Computed properties of K3H2Cl (P-3m1)

This crystal was derived from Cs3H2F (P-3m1) by replacing Cs by K, then replacing F by Cl.

How was it computed?
We optimised the atoms and lattice with plane-wave r2SCAN in our DFT code, keeping the symmetry. We then ran the hybrid HSE06 (VASP) and RPA@r2SCAN (VASP) on the result. For comparison we relaxed it with PBEsol (VASP).

Computing times, on virtual CPUs of a shared AMD EPYC server
Method | k-points | One run
r2SCAN (our DFT code) | 7×7×3 | 18 s on 1 CPU
PBEsol (VASP) | 7×7×3 | not given
TASK (VASP) | 7×7×3 | not given
HSE06 (VASP) | 4×4×2 | not given
RPA@r2SCAN (VASP) | n/a | not given
HSE06+BSE (VASP) | 9×9×3 | not given
One run is the wall time to compute the 6-atom cell from scratch, at fixed geometry with those k-points, plus any analysis of its bands, orbitals and charges, which differs between methods. The time of a method with +BSE in its name includes its semilocal bands and screening, but not the run whose gap it borrows. The RPA's time for a cell covers about twenty starts of its program, on the primitive cell and several k-meshes, which count as one run.

The RPA's numerical error is about 5 meV per atom in a crystal with a clear gap and 15 in one without, or at times three times that, so it doesn't resolve smaller differences.

Where are the atoms?
{"space_group": "P-3m1 (No. 164)", "abc_angstrom": [4.171, 4.171, 10.256], "angles": [90, 90, 120], "sites": [["H", "2d", 0.6667, 0.3333, 0.1558], ["Cl", "1b", 0, 0, 0.5], ["K", "1a", 0, 0, 0], ["K", "2d", 0.3333, 0.6667, 0.3117]]}

What is known of its stability?
At 0 K, r2SCAN finds no imaginary vibration at the zone centre.

What does the calculation predict?
Property | Method and value
Band gap (eV) | r2SCAN gives 4.19, HSE06 gives 4.81, PBEsol gives 3.59
Formation energy (eV/atom) | r2SCAN gives −0.926, PBEsol gives −0.793, RPA@r2SCAN gives −0.937
Volume per atom (Å³) | r2SCAN gives 25.75, PBEsol gives 25.06
Mean static permittivity | r2SCAN gives 6.4, PBEsol gives 7.0
Bulk modulus (GPa) | PBEsol gives 15
Harmonic-mean electron mass (m_e) | r2SCAN gives 0.527, PBEsol gives 0.508
Long-wavelength refractive index | r2SCAN gives 1.57, PBEsol gives 1.63

In r2SCAN the gap is indirect; the valence edge is mainly H s; the conduction edge is mainly K s. TASK in the program VASP disagrees on the band gap, giving 6.67 eV. Excitons were added by the Bethe-Salpeter equation (HSE06+BSE, in VASP), on PBEsol bands moved rigidly to the gap of HSE06. In tests, such excitons' binding energies lay up to 35% above those of published calculations. The ions are held still. In a polar crystal their screening weakens the real binding, at times severalfold if it is well under 1 eV. The equation's k-mesh and limited bands can put its refractive index 5% off, or 10% near the absorption edge. HSE06's gap is often 1 to 3 eV too narrow in a wide-gap crystal, and about 1 eV in a thin film, which puts the excitons too low by as much, and an index up to 15% too high. In HSE06+BSE, the lowest direct exciton's binding energy is 1.26 eV, the lowest bright exciton's energy is 3.69 eV and the mean refractive index at 589 nm is 1.88. The binding energy counts from the smallest direct gap, and that exciton is bright. The cohesive energies that follow leave out zero-point motion and spin-orbit coupling. Auxiliary-field quantum Monte Carlo (AFQMC, in our DFT code with VASP) gives a cohesive energy of 2.35 ± 0.05 eV/atom at the r2SCAN geometry, while PBEsol gives 2.30, r2SCAN gives 2.35, Hartree-Fock gives 1.72 and the RPA on Hartree-Fock's orbitals gives 2.25.